Relaxed structures: GaBPAs

One point defect at a time was put into GaBPAs: B-on-P antisite; Ga-on-As antisite; P interstitial. The perfect cell has 28 atoms. Its lattice was held, and the atoms relaxed.

GaBPAs (R3m), relaxed in PBEsol (VASP):
{"group": "R3m", "cell": {"a": 3.58, "c": 18.107}, "sites": [["As", "3a", 0, 0, 0.488], ["B", "3a", 0, 0, 0.3738], ["Ga", "3a", 0, 0, 0.8798], ["P", "3a", 0, 0, 0.0084]]}

A neutral B-on-P antisite in GaBPAs (R3m), 28-atom cell, relaxed in PBEsol (VASP):
{"group": "R3", "cell": {"a": 9.472, "c": 18.107}, "sites": [["As", "3a", 0, 0, 0.5137], ["As", "9b", 0.0439, 0.2253, 0.1798], ["As", "9b", 0.1443, 0.7144, 0.5147], ["B", "3a", 0, 0, 0.628], ["B", "3a", 0, 0, 0.9854], ["B", "9b", 0.0487, 0.2363, 0.2947], ["B", "9b", 0.1618, 0.7094, 0.6294], ["Ga", "3a", 0, 0, 0.1001], ["Ga", "9b", 0.0476, 0.2399, 0.7857], ["Ga", "9b", 0.1422, 0.7176, 0.1204], ["P", "9b", 0.0483, 0.242, 0.6575], ["P", "9b", 0.143, 0.7183, 0.992]]}

A neutral Ga-on-As antisite in GaBPAs (R3m), 28-atom cell, relaxed in PBEsol (VASP):
28
Lattice="5.37 -1.0335 -6.0357 3.58 4.1338 6.0357 1.79 -5.1673 6.0357" pbc="T T T"
P 5.35 -1.031 -5.926
Ga 7.258 -0.035 -2.196
Ga 5.071 -3.104 -2.07
Ga 3.612 -0.067 -2.078
P 7.149 -0.001 0.124
P 5.351 -3.1 0.219
P 3.555 0.012 0.217
B 7.146 2.063 0.568
B 7.143 -4.146 0.762
B 1.74 -1.044 0.761
B 5.34 -1.012 0.753
Ga 7.146 2.224 2.566
As 7.199 -4.168 2.833
As 3.651 -4.12 2.844
As 1.579 -1.082 2.83
As 5.28 -0.969 2.817
As 8.894 -1.024 2.827
As 3.74 2.063 2.848
Ga 7.057 -2.075 3.833
Ga 3.469 -2.031 3.888
Ga 5.637 1.054 3.969
P 3.564 -2.065 6.233
P 7.145 -2.066 6.151
P 5.361 1.021 6.26
B 5.393 -3.102 6.808
B 3.549 0.01 6.797
B 7.165 -0.001 6.82
Ga 5.381 -0.987 9.871

A neutral P interstitial in GaBPAs (R3m), 28-atom cell, relaxed in PBEsol (VASP):
29
Lattice="5.37 -1.0335 -6.0357 3.58 4.1338 6.0357 1.79 -5.1673 6.0357" pbc="T T T"
P 5.344 -0.993 -5.845
Ga 5.357 -3.193 -2.223
Ga 3.568 -0.079 -2.164
Ga 7.139 -0.044 -2.079
P 4.015 -3.184 -0.285
P 6.065 -2.713 0.091
P 3.561 -0.096 0.168
P 7.147 0.132 0.227
B 1.732 -1.084 0.746
B 7.128 2.145 0.726
B 7.343 -4.115 0.785
B 5.523 -0.878 0.802
As 3.544 -4.209 2.789
As 7.166 -4.166 2.842
As 8.893 -1.164 2.83
As 1.772 -1.051 2.792
As 5.337 -1.042 2.839
As 3.58 1.973 2.846
As 7.131 2.013 2.751
Ga 3.538 -2.135 3.881
Ga 7.078 -2.104 3.959
Ga 5.392 0.991 3.993
P 3.66 -2.142 6.224
P 7.009 -2.219 6.256
P 5.089 0.939 6.307
B 5.352 -3.247 6.797
B 6.688 -0.293 6.831
B 3.424 -0.015 6.813
Ga 5.364 -1.1 9.951
